Monoclinic SrCr2O5 from first principles

SrCr2O5 was modelled from SrV2O5 (Pmmn) by replacing V by Cr.

Method
Our DFT code relaxed the cell in PBEsol, with our DFT code's soft PAW datasets, plane waves to 420 eV, Gaussian smearing of 0.1 eV. A copy was also relaxed with the hybrid HSE06 (our DFT code) and the machine-learned potential MACE-MPA-0.

Computing times, on virtual CPUs of a shared AMD EPYC server
Method | k-points | One run
PBEsol (our DFT code) | 8×3×6 | 1.8 min on 1 CPU
r2SCAN (our DFT code) | 8×3×6 | 73 s on 2 CPUs
TASK (VASP) | 8×3×6 | not given
HSE06 (our DFT code) | 8×3×6 | 96 s on 8 CPUs
HISS (our DFT code) | 8×3×6 | 92 s on 8 CPUs
MACE-MPA-0 | n/a | under 1 s on 1 CPU
PBEsol+DMFT (w2dynamics) | 10×8×4 | not given
One run is the wall time to compute the 16-atom cell from scratch, at fixed geometry with those k-points, plus any analysis of its bands, orbitals and charges, which differs between methods. DMFT's k-points and times are for primitive cells, which can have fewer atoms, and one run covers its bands and all the iterations of its loop.

To within 0.02 Å, the relaxed crystal has the higher symmetry Pmmn. In a test of crystals so near a higher symmetry, about one in twenty had stopped over 1 meV per atom short of its minimum. Bulk SrCr2O5 was computed with one antiparallel order, which can lower its symmetry. At its relaxed geometry under PBEsol, the parallel order ends about 25 meV per magnetic atom higher, and no other order was tried.

Structure
The crystal is monoclinic, P21/m (No. 11), with a = 4.936 Å, b = 3.823 Å, c = 10.691 Å, β = 90.0°. Its sites are O 2e (0.440, 3/4, 0.2504), 2e (0.513, 1/4, 0.4268), 2e (0.511, 1/4, 0.0735), 2e (0.076, 1/4, 0.8841), 2e (0.075, 1/4, 0.6154); Cr 2e (0.589, 3/4, 0.0936), 2e (0.410, 1/4, 0.5934); Sr 2e (0.099, 1/4, 0.2500).

Properties
Property | Method and value
Band gap (eV) | PBEsol gives 0.00, HSE06 gives 2.65
Formation energy (eV/atom) | PBEsol gives −2.203, HSE06 gives −2.232
Volume per atom (Å³) | PBEsol gives 12.61, HSE06 gives 13.05, MACE-MPA-0 gives 14.04
Bulk modulus (GPa) | PBEsol gives 70
Harmonic-mean electron mass (m_e) | HSE06 gives 3.552

It has no band gap in PBEsol. The hybrid HISS in our DFT code disagrees on the band gap, giving 3.75 eV. Dynamical mean-field theory (PBEsol+DMFT in w2dynamics; U = 5.7 eV and J = 0.7 eV on Cr d; a static U of 8 eV on O p) describes the paramagnet at 600 K. Such results depend on U and J, and some true Mott insulators stay metals. The paramagnet is a bad metal, in which d electrons of Cr scatter too strongly to form quasiparticles, so it has no mass enhancement. It has unscreened d moments of up to 1.9 μB.

Stability
At 0 K, PBEsol finds no imaginary vibration at the zone centre, though MACE-MPA-0 finds it unstable, with imaginary vibration at the zone centre (down to 39i cm⁻¹).